Relaxed structures: InAl5As5Sb

In InAl5As5Sb, one As atom in 20 (site 2 of 5) was replaced by Si, S or Se. All runs used one cell of 48 atoms, in which the atoms and the lattice relaxed.

InAl5As5Sb (Pm), relaxed in r2SCAN+rVV10:
{"group": "Pm", "cell": {"a": 5.8, "b": 4.107, "c": 12.343, "beta": 90.16}, "sites": [["Al", "1a", 0.9922, 0, 0.6826], ["Al", "1a", 0.9966, 0, 0.996], ["Al", "1b", 0.4952, 0.5, 0.158], ["Al", "1b", 0.4961, 0.5, 0.8364], ["Al", "1b", 0.5293, 0.5, 0.505], ["As", "1a", 0.2542, 0, 0.8383], ["As", "1a", 0.2595, 0, 0.1509], ["As", "1b", 0.7196, 0.5, 0.327], ["As", "1b", 0.7535, 0.5, 0.9979], ["As", "1b", 0.7537, 0.5, 0.6763], ["In", "1a", 0.9949, 0, 0.3217], ["Sb", "1a", 0.255, 0, 0.5099]]}

InAl5As5Sb (Pm), relaxed in HSE06:
{"group": "Pm", "cell": {"a": 5.819, "b": 4.121, "c": 12.376, "beta": 90.15}, "sites": [["Al", "1a", 0.9926, 0, 0.6823], ["Al", "1a", 0.9969, 0, 0.996], ["Al", "1b", 0.4952, 0.5, 0.158], ["Al", "1b", 0.4964, 0.5, 0.8363], ["Al", "1b", 0.5283, 0.5, 0.5051], ["As", "1a", 0.2542, 0, 0.8382], ["As", "1a", 0.259, 0, 0.1513], ["As", "1b", 0.7202, 0.5, 0.3271], ["As", "1b", 0.7535, 0.5, 0.9978], ["As", "1b", 0.7539, 0.5, 0.6761], ["In", "1a", 0.9945, 0, 0.322], ["Sb", "1a", 0.2553, 0, 0.5098]]}

Si substituting for As (site 2 of 5) in InAl5As5Sb (Pm), 1 in 20, relaxed in r2SCAN:
48
Lattice="5.8387 8.1839 -0.0067 5.8387 -8.1839 -0.0067 -5.8245 0 -12.3927" pbc="T T T"
As 1.453 -6.138 -12.38
As 1.46 -2.036 -12.373
Al 0.027 0.007 -12.356
As 1.461 2.046 -12.368
Al 0.027 4.085 -12.356
As 1.46 6.128 -12.373
Al 0.04 -4.082 -12.344
Al 0.04 8.174 -12.344
As -1.469 -4.092 -10.391
Al -2.884 -2.046 -10.372
Al 2.955 -2.046 -10.379
As -1.468 0.001 -10.394
As 4.37 0 -10.398
Al -2.89 2.046 -10.383
Al 2.949 2.046 -10.377
As -1.468 4.091 -10.394
Al 0.04 -4.094 -8.46
Al 0.058 -0.004 -8.474
Al 5.879 0.002 -8.467
Al 0.058 4.096 -8.474
As 1.448 -6.138 -8.41
As 1.454 -2.052 -8.388
As 1.452 2.046 -8.388
As 1.454 6.144 -8.388
Al 2.7 -6.138 -6.27
Sb 4.372 -4.1 -6.339
Al 2.73 -2.061 -6.257
Sb -1.466 0.008 -6.332
Sb 4.368 -0.01 -6.304
Al 2.742 2.046 -6.271
Sb 4.368 4.102 -6.304
Al 2.73 6.153 -6.257
As 1.629 -2.068 -4.057
As 7.468 -2.024 -4.063
As 1.645 2.046 -4.061
Si 7.545 2.046 -4.075
In 5.853 -4.086 -3.99
In 0.014 -0.006 -3.984
In 5.892 0.097 -3.978
In 5.892 3.995 -3.978
Al 2.947 -2.052 -1.965
Al 8.786 -2.04 -1.971
Al 2.948 2.046 -1.959
Al 8.778 2.046 -1.984
As 4.34 -4.088 -1.861
As 4.322 -0.005 -1.882
As 10.179 -0.004 -1.867
As 4.322 4.097 -1.882

Si substituting for As (site 2 of 5) in InAl5As5Sb (Pm), 1 in 20, relaxed in PBEsol:
48
Lattice="5.8257 8.1715 -0.0059 5.8257 -8.1715 -0.0059 -5.8132 0 -12.3724" pbc="T T T"
As 1.448 -6.129 -12.362
As 1.456 -2.032 -12.352
As 1.456 6.118 -12.352
Al 0.041 -4.075 -12.323
Al 0.027 0.007 -12.335
As 1.456 2.043 -12.346
Al 0.027 4.078 -12.335
Al 0.041 8.161 -12.323
As -1.469 -4.086 -10.375
Al -2.878 -2.043 -10.355
Al 2.947 -2.043 -10.361
As -1.469 0.001 -10.378
As 4.357 0 -10.381
Al -2.884 2.043 -10.369
Al 2.941 2.043 -10.358
As -1.469 4.085 -10.378
Al 0.057 -0.005 -8.46
Al 5.863 0.002 -8.45
Al 0.057 4.091 -8.46
As 1.443 -6.129 -8.398
Al 0.037 -4.087 -8.445
As 1.451 -2.05 -8.374
As 1.448 2.043 -8.372
As 1.451 6.136 -8.374
Al 2.688 -6.129 -6.261
Sb 4.363 -4.097 -6.324
Sb -1.462 0.011 -6.318
Sb 4.363 -0.012 -6.286
Al 2.737 2.043 -6.26
Sb 4.363 4.097 -6.286
Al 2.722 -2.058 -6.245
Al 2.722 6.143 -6.245
As 7.443 -2.022 -4.055
As 1.638 2.043 -4.054
Si 7.526 2.043 -4.067
In 5.838 -4.083 -3.982
As 1.617 -2.064 -4.049
In 0.012 -0.003 -3.976
In 5.883 0.098 -3.968
In 5.883 3.988 -3.968
Al 2.939 -2.05 -1.964
Al 8.765 -2.036 -1.97
Al 2.942 2.043 -1.957
Al 8.757 2.043 -1.979
As 4.33 -4.083 -1.858
As 4.315 -0.006 -1.882
As 10.156 -0.002 -1.864
As 4.315 4.092 -1.882

Si substituting for As (site 2 of 5) in InAl5As5Sb (Pm), 1 in 20, relaxed in r2SCAN+rVV10:
48
Lattice="5.8223 8.1587 -0.0065 5.8223 -8.1587 -0.0065 -5.8084 0 -12.3604" pbc="T T T"
As 1.449 -6.119 -12.349
Al 0.042 -4.069 -12.312
As 1.456 -2.029 -12.341
Al 0.028 0.007 -12.324
As 1.457 2.04 -12.336
Al 0.028 4.072 -12.324
As 1.456 6.109 -12.341
Al 0.042 8.149 -12.312
As -1.465 -4.079 -10.365
Al 2.947 -2.04 -10.352
As -1.464 0.001 -10.368
As 4.357 0 -10.371
Al -2.881 2.04 -10.357
Al 2.941 2.04 -10.35
As -1.464 4.078 -10.368
Al -2.875 -2.04 -10.346
Al 0.058 -0.004 -8.453
Al 0.058 4.084 -8.453
As 1.443 -6.119 -8.39
Al 0.039 -4.081 -8.438
As 1.451 -2.047 -8.367
Al 5.862 0.002 -8.444
As 1.449 2.04 -8.367
As 1.451 6.126 -8.367
Al 2.689 -6.119 -6.256
Sb 4.362 -4.088 -6.322
Sb -1.46 0.008 -6.315
Sb 4.357 -0.011 -6.285
Al 2.732 2.04 -6.254
Sb 4.357 4.091 -6.285
Al 2.719 -2.055 -6.24
Al 2.719 6.134 -6.24
As 7.445 -2.017 -4.052
Si 7.526 2.04 -4.064
In 5.834 -4.074 -3.978
As 1.623 -2.062 -4.046
In 0.012 -0.005 -3.972
In 5.874 0.098 -3.965
As 1.64 2.04 -4.05
In 5.874 3.981 -3.965
Al 2.938 -2.046 -1.961
Al 8.76 -2.033 -1.967
Al 2.939 2.04 -1.954
Al 8.755 2.04 -1.978
As 4.329 -4.075 -1.854
As 4.309 -0.006 -1.876
As 10.151 -0.004 -1.861
As 4.309 4.085 -1.876

S substituting for As (site 2 of 5) in InAl5As5Sb (Pm), 1 in 20, relaxed in r2SCAN:
48
Lattice="5.7813 8.231 -0.0097 5.7813 -8.231 -0.0097 -5.7608 0 -12.3955" pbc="T T T"
Al 0.031 -8.215 -12.36
As 1.447 -6.173 -12.372
Al 0.031 -4.131 -12.36
As 1.44 -2.073 -12.383
As 1.442 2.058 -12.394
As 1.44 6.188 -12.383
Al 0.052 -0.007 -12.338
Al 0.052 4.122 -12.338
As -1.454 -4.114 -10.403
Al -2.857 -2.058 -10.372
Al 2.925 -2.057 -10.382
As -1.456 -0.002 -10.396
As 4.327 -0.002 -10.413
Al -2.846 2.058 -10.363
Al 2.937 2.058 -10.393
As -1.456 4.117 -10.396
Al 0.078 -4.112 -8.493
Al 0.05 0.015 -8.469
Al 5.86 -0.003 -8.502
Al 0.05 4.101 -8.469
As 1.444 -6.173 -8.376
As 1.437 -2.042 -8.389
As 1.44 2.058 -8.406
As 1.437 6.157 -8.389
Sb 4.336 0.025 -6.356
Sb 4.336 4.09 -6.356
Sb 4.304 -4.126 -6.322
Al 2.742 -2.048 -6.279
Sb -1.477 0.011 -6.312
Al 2.706 2.058 -6.275
Al 2.742 6.163 -6.279
Al 2.7 -6.173 -6.233
As 1.664 -2.068 -4.057
As 7.445 -2.048 -4.067
As 1.635 2.058 -4.054
In 5.821 -4.105 -4.001
In 5.786 -0.057 -4.006
In 0.04 -0.01 -3.992
S 7.416 2.058 -4.044
In 5.786 4.172 -4.006
Al 8.711 -2.061 -1.956
Al 2.91 2.058 -1.953
Al 8.678 2.058 -1.98
As 4.27 -4.128 -1.895
Al 2.929 -2.055 -1.946
As 4.302 0.016 -1.868
As 10.051 0.012 -1.905
As 4.302 4.1 -1.868

S substituting for As (site 2 of 5) in InAl5As5Sb (Pm), 1 in 20, relaxed in PBEsol:
48
Lattice="5.7717 8.219 -0.0088 5.7717 -8.219 -0.0088 -5.7531 0 -12.376" pbc="T T T"
As 1.435 -2.073 -12.363
As 1.437 2.055 -12.373
As 1.435 6.183 -12.363
Al 0.028 -8.201 -12.34
As 1.443 -6.164 -12.349
Al 0.028 -4.128 -12.34
Al 0.055 -0.008 -12.316
Al 0.055 4.118 -12.316
As -1.456 -4.107 -10.387
Al -2.855 -2.055 -10.356
Al 2.917 -2.054 -10.365
As -1.459 -0.003 -10.381
As 4.315 -0.003 -10.395
Al 2.933 2.055 -10.377
As -1.459 4.112 -10.381
Al -2.841 2.055 -10.345
Al 0.08 -4.105 -8.481
Al 0.045 0.018 -8.454
Al 5.852 -0.004 -8.49
Al 0.045 4.092 -8.454
As 1.443 -6.164 -8.359
As 1.431 -2.035 -8.375
As 1.437 2.055 -8.394
As 1.431 6.145 -8.375
Sb 4.297 -4.122 -6.306
Al 2.738 -2.043 -6.271
Sb -1.475 0.013 -6.297
Sb 4.332 0.029 -6.344
Al 2.696 2.055 -6.264
Sb 4.332 4.081 -6.344
Al 2.738 6.152 -6.271
Al 2.685 -6.164 -6.21
As 1.662 -2.064 -4.051
As 7.433 -2.045 -4.06
In 5.811 -4.095 -3.993
In 5.78 -0.054 -4
In 0.04 -0.014 -3.984
As 1.625 2.055 -4.047
S 7.388 2.055 -4.035
In 5.78 4.164 -4
Al 8.699 -2.06 -1.95
Al 8.658 2.055 -1.982
As 4.263 -4.122 -1.895
Al 2.928 -2.049 -1.941
As 4.299 0.017 -1.866
As 10.034 0.012 -1.904
Al 2.905 2.055 -1.949
As 4.299 4.092 -1.866

S substituting for As (site 2 of 5) in InAl5As5Sb (Pm), 1 in 20, relaxed in r2SCAN+rVV10:
48
Lattice="5.762 8.2072 -0.0098 5.762 -8.2072 -0.0098 -5.7413 0 -12.3639" pbc="T T T"
As 1.436 -2.068 -12.353
As 1.438 2.052 -12.364
As 1.436 6.171 -12.353
Al 0.031 -8.191 -12.33
As 1.442 -6.155 -12.34
Al 0.031 -4.12 -12.33
Al 0.054 -0.007 -12.306
Al 0.054 4.111 -12.306
As -1.45 -4.102 -10.377
Al 2.915 -2.051 -10.356
As -1.452 -0.002 -10.37
As 4.312 -0.002 -10.387
Al 2.929 2.052 -10.368
As -1.452 4.106 -10.37
Al -2.847 -2.053 -10.346
Al -2.835 2.052 -10.336
Al 0.079 -4.1 -8.472
Al 5.841 -0.004 -8.482
As 1.44 -6.155 -8.354
As 1.432 -2.035 -8.368
Al 0.049 0.016 -8.447
As 1.436 2.052 -8.387
Al 0.049 4.088 -8.447
As 1.432 6.138 -8.368
Sb 4.291 -4.115 -6.304
Al 2.731 -2.041 -6.263
Sb -1.471 0.011 -6.294
Sb 4.324 0.026 -6.341
Al 2.694 2.052 -6.259
Sb 4.324 4.077 -6.341
Al 2.731 6.145 -6.263
Al 2.687 -6.155 -6.213
As 7.421 -2.041 -4.056
In 5.801 -4.092 -3.99
As 1.659 -2.063 -4.046
In 5.765 -0.056 -3.996
In 0.039 -0.012 -3.98
As 1.629 2.052 -4.043
S 7.387 2.052 -4.034
In 5.765 4.159 -3.996
Al 8.683 -2.056 -1.95
Al 8.648 2.052 -1.979
As 4.255 -4.116 -1.891
Al 2.921 -2.048 -1.941
As 4.288 0.016 -1.862
As 10.017 0.012 -1.901
Al 2.901 2.052 -1.948
As 4.288 4.087 -1.862

S substituting for As (site 2 of 5) in InAl5As5Sb (Pm), 1 in 20, relaxed in HSE06:
48
Lattice="5.7971 8.2328 -0.0063 5.7971 -8.2328 -0.0063 -5.7839 0 -12.3794" pbc="T T T"
As 1.438 -2.072 -12.362
As 1.438 2.058 -12.377
As 1.438 6.189 -12.362
Al 0.023 -8.217 -12.342
As 1.444 -6.175 -12.349
Al 0.023 -4.132 -12.342
Al 0.044 -0.006 -12.322
Al 0.044 4.123 -12.322
As -1.465 -4.116 -10.385
Al -2.87 -2.059 -10.355
Al 2.927 -2.057 -10.362
As -1.467 -0.001 -10.379
As 4.333 -0.001 -10.391
Al 2.939 2.058 -10.377
As -1.467 4.118 -10.379
Al -2.86 2.058 -10.342
Al 0.07 -4.114 -8.473
Al 0.043 0.015 -8.451
Al 5.867 -0.003 -8.479
Al 0.043 4.101 -8.451
As 1.442 -6.175 -8.35
As 1.433 -2.043 -8.372
As 1.438 2.058 -8.389
As 1.433 6.16 -8.372
Sb 4.311 -4.125 -6.306
Al 2.748 -2.049 -6.269
Sb -1.486 0.008 -6.3
Sb 4.338 0.023 -6.341
Al 2.715 2.058 -6.263
Sb 4.338 4.093 -6.341
Al 2.748 6.166 -6.269
Al 2.715 -6.175 -6.216
As 1.661 -2.07 -4.051
As 7.458 -2.046 -4.057
In 5.837 -4.102 -3.996
In 5.802 -0.054 -4.004
In 0.04 -0.014 -3.99
As 1.628 2.058 -4.047
S 7.431 2.058 -4.038
In 5.802 4.171 -4.004
Al 8.736 -2.061 -1.951
Al 2.919 2.058 -1.951
Al 8.707 2.058 -1.978
As 4.284 -4.127 -1.894
Al 2.938 -2.055 -1.944
As 4.314 0.015 -1.869
As 10.081 0.01 -1.901
As 4.314 4.101 -1.869

Se substituting for As (site 2 of 5) in InAl5As5Sb (Pm), 1 in 20, relaxed in r2SCAN:
48
Lattice="5.7879 8.2439 -0.0096 5.7879 -8.2439 -0.0096 -5.7677 0 -12.4302" pbc="T T T"
Al 0.039 -8.235 -12.386
As 1.447 -6.183 -12.415
Al 0.039 -4.131 -12.386
As 1.444 -2.069 -12.409
Al 0.05 -0.008 -12.371
As 1.439 2.061 -12.399
Al 0.05 4.13 -12.371
As 1.444 6.191 -12.409
As -1.456 -4.121 -10.431
Al -2.855 -2.061 -10.401
Al 2.933 -2.061 -10.411
As -1.455 -0.001 -10.425
As 4.332 -0.001 -10.441
Al -2.847 2.061 -10.411
Al 2.94 2.061 -10.404
As -1.455 4.123 -10.425
Al 0.074 -4.115 -8.518
Al 0.058 0.008 -8.499
Al 5.862 -0.007 -8.528
Al 0.058 4.114 -8.499
As 1.437 -6.183 -8.437
As 1.441 -2.052 -8.42
As 1.44 2.061 -8.419
As 1.441 6.174 -8.42
Al 2.752 -6.183 -6.351
Sb 4.328 0.018 -6.384
Sb 4.328 4.104 -6.384
Sb 4.326 -4.116 -6.349
Al 2.734 -2.054 -6.302
Sb -1.462 -0.006 -6.34
Al 2.71 2.061 -6.289
Al 2.734 6.176 -6.302
As 1.665 -2.056 -4.067
As 7.453 -2.066 -4.077
As 1.64 2.061 -4.065
Se 7.41 2.061 -4.065
In 5.826 -4.123 -4.01
In 5.746 -0.115 -4.017
In 0.038 0.001 -4.001
In 5.746 4.237 -4.017
Al 8.71 -2.061 -1.955
Al 2.913 2.061 -1.959
As 4.29 -4.122 -1.887
Al 2.922 -2.061 -1.945
As 4.295 0.008 -1.861
As 10.078 0 -1.897
Al 8.734 2.061 -1.9
As 4.295 4.114 -1.861

Se substituting for As (site 2 of 5) in InAl5As5Sb (Pm), 1 in 20, relaxed in PBEsol:
48
Lattice="5.778 8.2324 -0.0089 5.778 -8.2324 -0.0089 -5.7594 0 -12.4083" pbc="T T T"
Al 0.038 -8.222 -12.363
As 1.443 -6.174 -12.391
Al 0.038 -4.127 -12.363
As 1.439 -2.069 -12.386
As 1.434 2.058 -12.375
As 1.439 6.185 -12.386
Al 0.052 -0.009 -12.346
Al 0.052 4.125 -12.346
As -1.458 -4.115 -10.413
Al -2.851 -2.058 -10.383
Al 2.927 -2.058 -10.392
As -1.458 -0.001 -10.408
As 4.32 -0.001 -10.422
Al -2.842 2.058 -10.392
Al 2.935 2.058 -10.386
As -1.458 4.118 -10.408
Al 0.074 -4.108 -8.505
Al 0.055 0.01 -8.483
Al 5.852 -0.008 -8.513
Al 0.055 4.107 -8.483
As 1.434 -6.174 -8.421
As 1.437 -2.046 -8.406
As 1.437 2.058 -8.405
As 1.437 6.163 -8.406
Sb 4.323 0.019 -6.37
Sb 4.323 4.097 -6.37
Al 2.742 -6.174 -6.33
Sb 4.32 -4.109 -6.332
Al 2.727 -2.049 -6.291
Sb -1.458 -0.007 -6.323
Al 2.701 2.058 -6.276
Al 2.727 6.166 -6.291
As 1.661 -2.053 -4.06
As 7.439 -2.064 -4.069
As 1.631 2.058 -4.057
Se 7.388 2.058 -4.056
In 5.817 -4.114 -4.001
In 5.739 -0.112 -4.01
In 0.039 -0.002 -3.993
In 5.739 4.229 -4.01
Al 2.909 2.058 -1.956
As 4.284 -4.114 -1.887
Al 2.919 -2.056 -1.94
Al 8.697 -2.061 -1.949
As 4.29 0.009 -1.858
As 10.062 -0.002 -1.896
Al 8.718 2.058 -1.9
As 4.29 4.107 -1.858

Se substituting for As (site 2 of 5) in InAl5As5Sb (Pm), 1 in 20, relaxed in r2SCAN+rVV10:
48
Lattice="5.7678 8.2194 -0.0097 5.7678 -8.2194 -0.0097 -5.7474 0 -12.3992" pbc="T T T"
Al 0.04 -8.21 -12.356
As 1.443 -6.165 -12.384
Al 0.04 -4.119 -12.356
As 1.439 -2.064 -12.379
As 1.435 2.055 -12.369
As 1.439 6.174 -12.379
Al 0.052 -0.008 -12.339
Al 0.052 4.118 -12.339
As -1.451 -4.109 -10.406
Al -2.844 -2.055 -10.375
Al 2.924 -2.055 -10.385
As -1.451 -0.001 -10.4
As 4.317 -0.001 -10.416
Al -2.836 2.055 -10.385
Al 2.931 2.055 -10.378
As -1.451 4.111 -10.4
Al 0.075 -4.103 -8.498
Al 0.058 0.008 -8.478
Al 5.843 -0.007 -8.508
Al 0.058 4.101 -8.478
As 1.433 -6.165 -8.416
As 1.437 -2.045 -8.4
As 1.436 2.055 -8.399
As 1.437 6.155 -8.4
Sb 4.316 0.019 -6.368
Sb 4.316 4.091 -6.368
Al 2.738 -6.165 -6.331
Sb 4.312 -4.104 -6.331
Al 2.722 -2.047 -6.286
Sb -1.456 -0.006 -6.322
Al 2.697 2.055 -6.273
Al 2.722 6.157 -6.286
As 1.661 -2.05 -4.057
As 7.429 -2.059 -4.066
As 1.634 2.055 -4.054
Se 7.381 2.055 -4.054
In 5.805 -4.109 -3.999
In 5.725 -0.115 -4.007
In 0.038 -0.001 -3.989
In 5.725 4.225 -4.007
Al 2.903 2.055 -1.955
As 4.275 -4.109 -1.883
Al 2.913 -2.054 -1.94
Al 8.68 -2.056 -1.95
As 4.281 0.009 -1.855
As 10.042 -0.001 -1.893
Al 8.703 2.055 -1.899
As 4.281 4.101 -1.855

Se substituting for As (site 2 of 5) in InAl5As5Sb (Pm), 1 in 20, relaxed in HSE06:
48
Lattice="5.8045 8.2457 -0.0066 5.8045 -8.2457 -0.0066 -5.7906 0 -12.4115" pbc="T T T"
Al 0.032 -8.236 -12.365
As 1.445 -6.184 -12.39
Al 0.032 -4.132 -12.365
As 1.443 -2.069 -12.386
Al 0.042 -0.007 -12.352
As 1.437 2.061 -12.379
Al 0.042 4.13 -12.352
As 1.443 6.192 -12.386
As -1.465 -4.123 -10.411
Al -2.867 -2.062 -10.382
Al 2.938 -2.061 -10.389
As -1.465 -0.001 -10.406
As 4.339 0 -10.418
Al -2.86 2.061 -10.39
Al 2.943 2.061 -10.386
As -1.465 4.124 -10.406
Al 0.067 -4.116 -8.497
Al 0.052 0.008 -8.48
Al 5.871 -0.007 -8.503
Al 0.052 4.115 -8.48
As 1.435 -6.184 -8.413
As 1.439 -2.053 -8.402
As 1.439 2.061 -8.401
As 1.439 6.176 -8.402
Sb 4.331 0.016 -6.367
Sb 4.331 4.107 -6.367
Al 2.767 -6.184 -6.335
Sb 4.333 -4.115 -6.333
Al 2.742 -2.056 -6.29
Sb -1.471 -0.008 -6.326
Al 2.72 2.061 -6.276
Al 2.742 6.178 -6.29
As 1.661 -2.058 -4.061
As 7.465 -2.065 -4.068
As 1.635 2.061 -4.058
Se 7.427 2.061 -4.058
In 5.844 -4.121 -4.005
In 5.763 -0.112 -4.013
In 0.039 -0.002 -3.998
In 5.763 4.235 -4.013
Al 8.736 -2.062 -1.951
Al 2.922 2.061 -1.957
As 4.305 -4.121 -1.887
Al 2.932 -2.061 -1.944
As 4.307 0.008 -1.862
As 10.109 -0.002 -1.893
Al 8.765 2.061 -1.897
As 4.307 4.115 -1.862
